Relaxed structures from a DFT study of interstitial B in Cu2O (Pn-3m)

They can include metastable forms and reference structures, such as a clean host or a free molecule. Learned potentials proposed many of the starting structures, and made any amorphous part.

A periodic cell (1 B, 36 Cu and 18 O atoms, charge +3), relaxed in DD-RSH-CAM:
55
Lattice="0 -4.2466 -8.4931 -8.4931 0 4.2466 -4.2466 8.4931 0" pbc="T T T"
O -3.138 0.982 -7.421
Cu -4.126 -2.078 -6.363
Cu -2.056 -0.101 -6.366
Cu -6.255 0.079 -6.437
Cu -4.204 2.067 -6.417
Cu -6.22 4.295 -6.419
O -5.157 -0.963 -5.358
O -9.728 3.17 -5.37
O -5.247 3.165 -5.377
O -1.057 -1.259 -5.319
Cu -6.766 -1.902 -4.835
Cu -8.057 3.936 -4.806
Cu -8.22 -4.182 -4.314
Cu -8.471 -0.039 -4.287
Cu -6.325 2.128 -4.301
Cu -2.382 -2.089 -4.218
Cu -4.158 0.013 -4.194
Cu -10.691 2.125 -4.237
Cu -4.329 4.255 -4.246
O -7.413 1.064 -3.285
O -8.199 5.282 -3.168
O -6.486 -3.095 -3.124
O -3.15 1.051 -3.086
B -9.468 5.357 -3.115
Cu -8.453 2.074 -2.152
Cu -8.167 -2.07 -2.111
Cu -6.439 0.044 -2.11
Cu -2.092 -0.025 -2.068
Cu -4.27 2.149 -2.096
Cu -6.703 4.242 -2.087
Cu -4.388 6.324 -2.114
Cu -3.889 -1.678 -1.662
Cu -11.053 3.868 -1.725
O -5.384 3.258 -1.135
O -9.439 3.099 -1.006
O -5.292 7.453 -0.979
O -5.491 -0.96 -0.915
Cu -8.555 -0.081 -0.035
Cu -2.012 2.093 0.042
Cu -6.4 2.153 -0.046
Cu -8.452 4.241 0.015
Cu -4.252 4.23 -0.039
Cu -6.362 6.372 0.017
Cu -4.365 0.109 0.117
Cu -10.508 2.033 0.068
Cu -10.761 6.369 0.056
O -7.508 1.071 0.997
O -3.1 1.063 1.092
O -11.805 5.268 1.088
O -7.445 5.346 1.062
Cu -6.502 0.035 2.106
Cu -8.545 2.087 2.086
Cu -10.682 4.22 2.137
Cu -8.671 6.319 2.053
O -9.54 3.163 3.16

A periodic cell (1 B, 36 Cu and 18 O atoms, charge +2, net moment 1 μB), relaxed in DD-RSH-CAM:
55
Lattice="0 -4.2466 -8.4931 -8.4931 0 4.2466 -4.2466 8.4931 0" pbc="T T T"
O -3.22 1.191 -7.491
Cu -2.198 0.144 -6.384
Cu -4.304 2.154 -6.384
Cu -6.393 4.242 -6.353
Cu -4.319 -2.125 -6.306
O -5.467 -1.112 -5.267
O -1.077 -0.85 -5.336
O -9.381 3.22 -5.279
O -5.334 3.19 -5.278
Cu -6.664 -2.113 -4.267
Cu -1.976 -2.023 -4.261
Cu -4.332 -0.042 -4.27
Cu -2.188 2.116 -4.275
Cu -10.565 2.188 -4.292
Cu -8.17 4.204 -4.279
Cu -4.208 4.232 -4.253
Cu -8.502 0.02 -4.232
Cu -6.362 2.084 -4.226
O -7.751 -3.195 -3.182
O -3.223 1.007 -3.235
B -9.525 5.289 -3.207
O -7.104 5.28 -3.17
O -7.437 1.062 -3.143
Cu -2.127 -0.026 -2.19
Cu -4.191 6.337 -2.198
Cu -8.657 -2.022 -2.125
Cu -6.318 -0.001 -2.104
Cu -4.212 2.05 -2.098
Cu -8.532 2.141 -2.123
Cu -10.894 4.22 -2.112
Cu -8.201 6.38 -2.104
Cu -6.167 4.165 -2.049
O -5.356 7.325 -1.175
O -5.155 -1.09 -1.132
O -9.689 3.206 -1.138
O -5.22 3.056 -0.954
Cu -0.203 -0.052 -0.055
Cu -8.562 4.205 -0.063
Cu -4.187 -0.007 0.006
Cu -8.485 0.098 0.035
Cu -2.175 2.133 0.021
Cu -4.231 4.245 0.038
Cu -6.371 6.301 -0.039
Cu -10.511 6.386 -0.048
Cu -6.367 2.084 0.085
O -11.593 5.311 0.988
O -7.47 5.255 0.988
O -3.22 1.089 1.139
O -7.42 1.049 1.177
Cu -10.575 4.245 2.086
Cu -6.449 4.216 2.105
Cu -8.446 6.353 2.095
Cu -6.304 -0.026 2.178
Cu -8.525 2.125 2.164
O -9.574 3.197 3.216

A periodic cell (1 B, 36 Cu and 18 O atoms, charge -1), relaxed in DD-RSH-CAM:
55
Lattice="0 -4.2466 -8.4931 -8.4931 0 4.2466 -4.2466 8.4931 0" pbc="T T T"
O -3.294 1.36 -7.664
Cu -4.35 2.311 -6.502
Cu -4.268 -2.116 -6.379
Cu -2.404 0.346 -6.45
Cu -6.365 4.28 -6.391
O -9.345 3.099 -5.501
O -5.404 -1.167 -5.301
O -5.405 3.171 -5.278
O -1.554 -0.568 -5.136
Cu -10.548 2.259 -4.411
Cu -8.27 4.139 -4.372
Cu -4.401 -0.005 -4.293
Cu -2.224 2.187 -4.285
Cu -5.995 -2.61 -4.194
Cu -2.304 -1.961 -4.182
Cu -8.448 -0.049 -4.206
Cu -6.387 2.035 -4.231
Cu -4.297 4.19 -4.191
O -3.375 1.156 -3.293
O -7.276 5.2 -3.185
B -7.547 -3.429 -3.116
O -7.367 0.939 -3.124
Cu -9.979 4.22 -2.498
Cu -2.31 0.061 -2.282
Cu -4.261 6.36 -2.282
Cu -8.412 6.294 -2.152
Cu -6.297 -0.101 -2.062
Cu -8.42 2.018 -2.085
Cu -4.311 2.14 -2.099
Cu -6.264 4.165 -2.093
O -11.934 5.448 -1.878
Cu -8.914 -1.76 -1.639
O -5.454 7.412 -1.387
O -5.19 -1.122 -1.026
O -9.49 3.085 -1.05
O -5.3 3.122 -0.937
Cu -0.222 -0.019 -0.176
Cu -6.354 6.341 -0.208
Cu -4.255 4.336 -0.062
Cu -4.179 0.009 0.003
Cu -2.069 2.157 0.014
Cu -8.408 4.154 -0.043
Cu -10.518 6.309 0.022
Cu -8.687 0.196 0.102
Cu -6.365 2.055 0.092
O -7.269 5.222 0.92
O -11.634 5.253 1.05
O -7.418 0.998 1.148
O -3.165 1.126 1.056
Cu -8.335 6.27 1.952
Cu -6.273 -0.094 2.062
Cu -10.568 4.237 2.115
Cu -6.341 4.166 2.08
Cu -8.441 2.089 2.21
O -9.508 3.21 3.191

A periodic cell (36 Cu and 18 O atoms), relaxed in HSE06:
54
Lattice="0 -4.2466 -8.4931 -8.4931 0 4.2466 -4.2466 8.4931 0" pbc="T T T"
O -3.159 1.064 -7.426
Cu -4.222 -2.138 -6.36
Cu -2.111 -0.017 -6.371
Cu -4.22 2.119 -6.36
Cu -6.362 4.225 -6.363
Cu -6.355 -0.021 -6.348
O -5.259 -1.055 -5.294
O -1.056 -1.105 -5.324
O -9.549 3.202 -5.321
O -5.282 3.181 -5.302
Cu -6.336 -2.116 -4.251
Cu -10.603 2.134 -4.253
Cu -2.115 -2.151 -4.24
Cu -8.485 -0.004 -4.241
Cu -4.209 0.014 -4.222
Cu -6.347 2.124 -4.241
Cu -8.48 4.247 -4.244
Cu -4.232 4.244 -4.227
O -7.418 -3.184 -3.215
O -7.419 1.065 -3.188
O -3.158 1.079 -3.154
O -7.414 5.29 -3.162
Cu -8.486 -2.141 -2.138
Cu -6.367 -0.004 -2.126
Cu -2.127 -0.01 -2.092
Cu -8.493 2.121 -2.135
Cu -4.233 2.125 -2.092
Cu -10.613 4.242 -2.142
Cu -6.36 4.23 -2.092
Cu -8.488 6.354 -2.117
Cu -4.257 6.356 -2.096
O -5.319 -1.081 -1.069
O -9.571 3.186 -1.091
O -5.304 3.17 -1.025
O -5.339 7.394 -1.03
Cu -8.505 -0.027 -0.009
Cu -4.255 -0.028 0.002
Cu -10.608 2.128 0.003
Cu -6.384 2.107 0.015
Cu -2.127 2.1 0.013
Cu -8.506 4.22 0.001
Cu -4.235 4.241 0.025
Cu -6.393 6.326 0.033
Cu -10.621 6.362 0.008
Cu -4.254 8.476 0.003
O -7.463 1.047 1.06
O -3.187 1.027 1.067
O -11.674 5.312 1.088
O -7.45 5.259 1.093
Cu -6.383 -0.001 2.111
Cu -8.511 2.112 2.131
Cu -10.615 4.244 2.147
Cu -8.498 6.355 2.132
O -9.559 3.173 3.206

A periodic cell (36 Cu and 18 O atoms), relaxed in DD-RSH-CAM:
54
Lattice="0 -4.2466 -8.4931 -8.4931 0 4.2466 -4.2466 8.4931 0" pbc="T T T"
O -3.174 1.037 -7.441
Cu -4.25 -2.121 -6.383
Cu -2.123 -0.035 -6.378
Cu -4.24 2.099 -6.386
Cu -6.375 4.234 -6.383
O -1.071 -1.104 -5.314
O -5.311 -1.049 -5.33
O -9.576 3.191 -5.323
O -5.308 3.166 -5.336
Cu -6.362 -2.117 -4.264
Cu -8.498 -0.005 -4.264
Cu -4.25 0.001 -4.251
Cu -10.622 2.113 -4.257
Cu -6.372 2.114 -4.269
Cu -4.26 4.228 -4.258
Cu -2.15 -2.138 -4.244
Cu -2.134 2.105 -4.246
Cu -8.524 4.252 -4.249
O -7.412 -3.188 -3.201
O -7.434 1.059 -3.204
O -3.192 1.051 -3.174
O -7.473 5.314 -3.176
Cu -8.488 -2.145 -2.134
Cu -4.284 -2.119 -2.11
Cu -6.388 0 -2.126
Cu -2.132 -0.009 -2.11
Cu -8.501 2.111 -2.138
Cu -4.257 2.12 -2.126
Cu -10.613 4.233 -2.136
Cu -6.399 4.249 -2.127
Cu -4.269 6.356 -2.116
O -9.569 3.16 -1.07
O -5.325 3.186 -1.078
O -5.342 -1.061 -1.046
O -5.32 7.422 -1.048
Cu -8.51 -0.022 -0.015
Cu -4.263 -0.002 0.005
Cu -6.385 2.119 -0.022
Cu -2.128 2.116 -0.009
Cu -8.515 4.233 -0.007
Cu -4.251 4.234 -0.011
Cu -10.65 6.364 0.01
Cu -6.392 6.364 0.004
O -7.449 1.056 1.038
O -3.188 1.057 1.058
O -11.707 5.293 1.064
O -7.463 5.305 1.057
Cu -6.39 0.001 2.106
Cu -8.505 2.118 2.101
Cu -10.633 4.236 2.118
Cu -6.388 4.25 2.11
Cu -8.518 6.371 2.116
O -9.561 3.175 3.171
Cu -12.735 8.487 4.244

A periodic cell (1 B, 36 Cu and 18 O atoms, charge +3), relaxed in HSE06:
55
Lattice="0 -4.2466 -8.4931 -8.4931 0 4.2466 -4.2466 8.4931 0" pbc="T T T"
Cu -0.062 -4.123 -8.451
O -3.159 1.035 -7.45
Cu -4.197 2.152 -6.461
Cu -2.068 -0.028 -6.384
Cu -6.307 4.279 -6.415
Cu -4.304 -2.037 -6.218
O -9.671 3.082 -5.481
O -0.947 -1.137 -5.418
O -5.346 3.095 -5.404
O -5.467 -1.078 -5.175
Cu -8.283 3.905 -4.571
Cu -4.246 4.206 -4.454
Cu -6.856 -2.236 -4.343
Cu -2.104 -2.098 -4.344
Cu -8.531 -0.118 -4.256
Cu -6.426 2.062 -4.324
Cu -2.121 2.067 -4.281
Cu -10.715 2.173 -4.288
Cu -4.302 -0.054 -4.184
O -7.564 1.079 -3.269
O -7.51 5.221 -3.323
O -3.146 0.974 -3.177
O -5.674 -2.821 -2.837
B -8.649 5.651 -2.772
Cu -8.606 -2.377 -2.402
Cu -11.086 4.109 -2.304
Cu -8.636 2.141 -2.196
Cu -6.373 4.168 -2.177
Cu -4.281 6.282 -2.222
Cu -2.137 -0.154 -2.135
Cu -6.548 0.139 -2.082
Cu -4.231 2.057 -2.139
O -9.702 3.226 -1.156
O -5.3 3.141 -1.086
Cu -8.213 6.798 -1.087
O -5.26 7.343 -1.078
O -5.533 -0.716 -0.831
Cu -8.548 4.251 -0.156
Cu -6.234 6.189 -0.057
Cu -8.528 0.002 -0.031
Cu -6.433 2.162 0.012
Cu -4.23 4.218 -0.03
Cu -10.788 6.491 0.005
Cu -2.079 2.11 0.091
Cu -4.462 0.342 0.232
O -11.745 5.232 0.92
O -7.414 5.215 0.953
O -7.532 1.111 1.086
O -3.175 1.193 1.222
Cu -10.686 4.191 2.018
Cu -8.567 6.266 1.965
Cu -6.39 4.188 2.104
Cu -6.526 0.045 2.185
Cu -8.533 2.079 2.242
O -9.658 3.168 3.161
